Relaxed structures: VNb2TaO8

Films of VNb2TaO8 with (010) faces were cut to different thicknesses. Each has the bulk's composition, and bare surfaces. Indices refer to the conventional cell of the ordered crystal (Imm2). On the tetragonal axes of the simpler crystal in which V and Ta aren't told apart, (010) is of the type {100}. The in-plane lattice was held at the bulk's, and all atoms relaxed.

VNb2TaO8 (Imm2), spin-polarized, not the ground state, relaxed in PBEsol (doubtful):
{"group": "Imm2", "cell": {"a": 6.735, "b": 6.802, "c": 5.913}, "sites": [["Nb", "2a", 0, 0, 0.498], ["Nb", "2b", 0, 0.5, 0.2414], ["O", "4c", 0.2018, 0, 0.2504], ["O", "4c", 0.204, 0, 0.7492], ["O", "4d", 0, 0.2927, 0.9982], ["O", "4d", 0, 0.2955, 0.5087], ["Ta", "2b", 0, 0.5, 0.756], ["V", "2a", 0, 0, 0.9916]]}

The (010) surface of VNb2TaO8 (Imm2), 3.4 Å film, spin-polarized, not the ground state, relaxed in r2SCAN:
12
Lattice="6.7087 0 0 0 6.1111 0 0 0 15.8249" pbc="T T F"
O 0 3.021 6.649
O 0 6.077 6.641
O 2.08 1.457 7.912
O 4.629 1.457 7.912
Nb 0 1.669 7.912
V 3.354 3.032 7.912
O 2.071 4.602 7.912
O 4.638 4.602 7.912
Ta 0 4.725 7.912
Nb 3.354 6.094 7.912
O 0 3.021 9.176
O 0 6.077 9.184

The (010) surface of VNb2TaO8 (Imm2), 3.4 Å film, spin-polarized, not the ground state, relaxed in PBEsol:
12
Lattice="6.7349 0 0 0 5.9113 0 0 0 15.8249" pbc="T T F"
O 0 0.002 6.64
O 0 2.951 6.639
Nb 3.367 0.005 7.912
Nb 0 1.478 7.912
O 2.089 1.473 7.912
O 4.646 1.473 7.912
V 3.367 2.956 7.912
Ta 0 4.427 7.912
O 2.075 4.441 7.912
O 4.66 4.441 7.912
O 0 0.002 9.185
O 0 2.951 9.186

The (010) surface of VNb2TaO8 (Imm2), 6.8 Å film, spin-polarized, not the ground state, relaxed in r2SCAN:
24
Lattice="6.7087 0 0 0 6.1111 0 0 0 19.2268" pbc="T T F"
O 0 6.085 6.474
O 0 3.097 6.553
Nb 0 1.562 7.623
Ta 0 4.691 7.689
O 2.055 1.407 7.77
O 4.653 1.407 7.77
O 2.033 4.636 7.823
O 4.676 4.636 7.823
V 3.354 3.027 8.112
Nb 3.354 0.004 8.196
O 0 6.092 9.087
O 0 3.077 9.15
O 3.354 0.021 10.077
O 3.354 3.037 10.139
Nb 0 3.06 11.03
V 0 6.083 11.115
O 1.321 1.58 11.404
O 5.387 1.58 11.404
Ta 3.354 1.635 11.538
O 1.299 4.462 11.457
O 5.41 4.462 11.457
Nb 3.354 4.618 11.604
O 3.354 0.042 12.674
O 3.354 3.03 12.753

The (010) surface of VNb2TaO8 (Imm2), 6.8 Å film, spin-polarized, not the ground state, relaxed in PBEsol:
24
Lattice="6.7349 0 0 0 5.9113 0 0 0 19.2268" pbc="T T F"
O 0 2.991 6.479
O 0 5.899 6.451
Nb 0 1.499 7.624
Ta 0 4.486 7.674
O 2.046 1.434 7.771
O 4.689 1.434 7.771
O 2.032 4.436 7.831
O 4.703 4.436 7.831
Nb 3.367 0.006 8.199
V 3.367 2.931 8.175
O 0 0.006 9.112
O 0 2.952 9.137
O 3.367 2.962 10.115
O 3.367 5.908 10.09
Nb 0 2.961 11.028
V 0 5.887 11.052
O 1.335 1.481 11.396
O 5.4 1.481 11.396
O 1.322 4.39 11.455
O 5.413 4.39 11.455
Ta 3.367 1.53 11.552
Nb 3.367 4.455 11.603
O 3.367 0.035 12.748
O 3.367 2.944 12.776

The (010) surface of VNb2TaO8 (Imm2), 10.2 Å film, spin-polarized, not the ground state, relaxed in r2SCAN:
36
Lattice="6.7087 0 0 0 6.1111 0 0 0 22.6286" pbc="T T F"
O 0 6.091 6.623
O 0 3.076 6.656
O 2.048 1.416 7.728
O 4.66 1.416 7.728
Nb 0 1.537 7.718
O 2.035 4.657 7.758
O 4.674 4.657 7.758
V 3.354 3.037 7.885
Ta 0 4.637 7.875
Nb 3.354 6.106 8.152
O 0 3.07 9.229
O 0 6.087 9.201
O 3.354 3.025 9.804
O 3.354 0.044 9.995
V 0 0.007 11.314
O 1.368 1.585 11.314
O 5.34 1.585 11.314
Ta 3.354 1.748 11.314
Nb 0 3.06 11.314
Nb 3.354 4.392 11.314
O 1.36 4.538 11.314
O 5.349 4.538 11.314
O 3.354 0.044 12.634
O 3.354 3.025 12.825
O 0 3.07 13.4
O 0 6.087 13.428
Nb 3.354 6.106 14.477
V 3.354 3.037 14.743
Ta 0 4.637 14.754
O 2.048 1.416 14.901
O 4.66 1.416 14.901
Nb 0 1.537 14.911
O 2.035 4.657 14.871
O 4.674 4.657 14.871
O 0 3.076 15.972
O 0 6.091 16.006

The (010) surface of VNb2TaO8 (Imm2), 10.2 Å film, spin-polarized, not the ground state, relaxed in PBEsol:
36
Lattice="6.7349 0 0 0 5.9113 0 0 0 22.6286" pbc="T T F"
O 0 2.983 6.612
O 0 5.887 6.598
O 2.051 1.43 7.692
O 4.684 1.43 7.692
Nb 0 1.486 7.733
O 2.038 4.456 7.753
O 4.696 4.456 7.753
V 3.367 2.935 7.935
Ta 0 4.462 7.86
Nb 3.367 0 8.119
O 0 0.004 9.226
O 0 2.943 9.246
O 3.367 2.943 9.79
O 3.367 0.033 9.965
V 0 0.025 11.314
O 1.387 1.475 11.314
O 5.348 1.475 11.314
Ta 3.367 1.659 11.314
Nb 0 2.946 11.314
Nb 3.367 4.282 11.314
O 1.352 4.435 11.314
O 5.383 4.435 11.314
O 3.367 0.033 12.664
O 3.367 2.943 12.838
O 0 0.004 13.402
O 0 2.943 13.382
Nb 3.367 0 14.51
V 3.367 2.935 14.693
Ta 0 4.462 14.769
O 2.051 1.43 14.936
O 4.684 1.43 14.936
Nb 0 1.486 14.895
O 2.038 4.456 14.875
O 4.696 4.456 14.875
O 0 2.983 16.016
O 0 5.887 16.03
